Relaxed structures: WMoS3Se

In WMoS3Se, a fraction x of the W atoms was replaced by V. Every composition used one cell of 12 atoms with 2 of these sites, and the atoms and the lattice relaxed.

WMoS3Se (Cm), relaxed in rVV10:
{"group": "Cm", "cell": {"a": 12.754, "b": 3.254, "c": 5.628, "beta": 98.43}, "sites": [["Mo", "2a", 0.0019, 0.5, 0.5047], ["S", "2a", 0.1242, 0.5, 0.2082], ["S", "2a", 0.1274, 0, 0.7084], ["S", "2a", 0.3778, 0.5, 0.6265], ["Se", "2a", 0.3644, 0, 0.1219], ["W", "2a", 0.0022, 0, 0.9963]]}

WMoS3Se (Cm), relaxed in HSE06+D3(BJ):
{"group": "Cm", "cell": {"a": 12.18, "b": 3.151, "c": 5.451, "beta": 98.58}, "sites": [["Mo", "2a", 0.4982, 0, 0.4959], ["S", "2a", 0.1262, 0, 0.3756], ["S", "2a", 0.369, 0.5, 0.2912], ["S", "2a", 0.3716, 0, 0.7893], ["Se", "2a", 0.139, 0.5, 0.8789], ["W", "2a", 0.4978, 0.5, 0.0031]]}

VWMo2S6Se2 (P1), relaxed in rVV10:
12
Lattice="-0.7737 -3.2654 5.5965 0.7733 -3.2655 -5.5966 6.2194 1.6331 -0.0464" pbc="T T T"
V 6.962 -1.632 -5.618
S 5.189 -1.632 -4.027
S 2.004 -3.265 -3.56
S 4.845 -3.295 -1.167
S 4.85 0.031 -1.167
Se 1.778 -4.926 -0.691
Se 1.781 -1.606 -0.693
W 6.185 -1.633 -0.026
S 4.378 -1.632 1.603
S 1.251 -3.266 2.074
Mo 5.805 -3.271 2.722
Mo 5.804 0.006 2.723

VWMo2S6Se2 (P1), relaxed in HSE06+D3(BJ):
12
Lattice="-0.7499 -3.1575 5.4131 0.7501 -3.1577 -5.4131 5.9011 1.5786 -0.0627" pbc="T T T"
V 6.626 -1.579 -5.454
S 4.892 -1.58 -3.922
S 1.965 -3.157 -3.443
S 4.545 -3.195 -1.15
S 4.552 0.038 -1.15
Se 1.732 -4.77 -0.665
Se 1.736 -1.547 -0.668
W 5.871 -1.579 -0.043
S 4.097 -1.578 1.533
S 1.24 -3.159 2.016
Mo 5.5 -3.16 2.616
Mo 5.5 0.002 2.618

VMoS3Se (P1), relaxed in r2SCAN+D3(BJ):
12
Lattice="-0.7426 -3.2052 5.5121 0.7396 -3.2052 -5.5126 6.1083 1.6054 -0.0257" pbc="T T T"
V 6.815 -1.6 -5.52
S 5.072 -1.599 -3.939
S 1.963 -3.206 -3.51
S 4.781 -3.202 -1.099
S 4.783 0.003 -1.099
Se 1.715 -4.808 -0.677
Se 1.716 -1.603 -0.676
V 6.074 -1.6 -0.008
S 4.331 -1.599 1.574
S 1.222 -3.206 2.003
Mo 5.705 -3.202 2.7
Mo 5.707 0.003 2.7

VMoS3Se (P1), relaxed in rVV10:
12
Lattice="-0.7468 -3.2551 5.5954 0.7433 -3.2551 -5.5958 6.163 1.6308 -0.0232" pbc="T T T"
V 6.869 -1.624 -5.598
S 5.102 -1.624 -3.993
S 1.986 -3.256 -3.565
S 4.818 -3.252 -1.11
S 4.82 0.004 -1.11
Se 1.747 -4.883 -0.69
Se 1.749 -1.628 -0.69
V 6.124 -1.624 -0.002
S 4.357 -1.624 1.603
S 1.241 -3.256 2.031
Mo 5.755 -3.252 2.74
Mo 5.756 0.003 2.741

VMoS3Se (P1), relaxed in HSE06+D3(BJ):
12
Lattice="-0.7293 -3.142 5.3934 0.7272 -3.1422 -5.3938 5.8383 1.5731 -0.0472" pbc="T T T"
V 6.532 -1.569 -5.381
S 4.783 -1.569 -3.891
S 1.974 -3.142 -3.427
S 4.526 -3.14 -1.101
S 4.527 0.002 -1.101
Se 1.684 -4.713 -0.661
Se 1.685 -1.571 -0.661
V 5.804 -1.569 0.013
S 4.055 -1.569 1.503
S 1.246 -3.142 1.966
Mo 5.447 -3.14 2.588
Mo 5.448 0.002 2.588
